Computed properties of Ca2MgNi4Ga3 (P-4m2)

Ca2MgNi4Ga3 was derived from Ca2MgPt4Al3 (P-4m2) by replacing Pt by Ni, then replacing Al by Ga.

How was it computed?
r2SCAN: meta-GGA DFT (VASP), gave the structure
SevenNet-0: machine-learned potential, relaxed for itself

Computing times, on virtual CPUs of a shared Intel Xeon server
Method | k-points | One run
r2SCAN (VASP) | 7×7×3 | 4.8 min on 2 CPUs
r2SCAN-L (VASP) | 7×7×3 | 5.8 min on 2 CPUs
SevenNet-0 | n/a | under 1 s on 1 CPU
One run is the wall time to compute the 10-atom cell from scratch, at fixed geometry with those k-points, plus any analysis of its bands, orbitals and charges, which differs between methods.

The properties listed below are for a state with no moment on Ni. The density of states is a broadened average over interpolated bands, and can be 20% or more from the value at the Fermi level itself.

What does the calculation predict?
Formation energy (eV/atom): r2SCAN gives −0.369, SevenNet-0 gives −0.393
Volume per atom (Å³): r2SCAN gives 16.92, SevenNet-0 gives 17.19
Bulk modulus (GPa): SevenNet-0 gives 76
Density of states at E_F (states/eV per atom): r2SCAN gives 0.63

It has no band gap in r2SCAN, and the states at the Fermi level are mainly Ni d.

What is known of its stability?
At 0 K, SevenNet-0 finds no imaginary vibration in a supercell of 40 atoms.

Where are the atoms?
data_Ca2MgNi4Ga3
_symmetry_space_group_name_H-M 'P-4m2'
_symmetry_Int_Tables_number 115
_cell_length_a 4.148
_cell_length_b 4.148
_cell_length_c 9.832
_cell_angle_alpha 90
_cell_angle_beta 90
_cell_angle_gamma 90
loop_
_atom_site_label
_atom_site_fract_x
_atom_site_fract_y
_atom_site_fract_z
Mg1 0 0 0
Ga1 0.5 0.5 0
Ga2 0.5 0 0.3823
Ca1 0 0.5 0.2629
Ni1 0.5 0.5 0.5
Ni2 0 0 0.5
Ni3 0.5 0 0.1416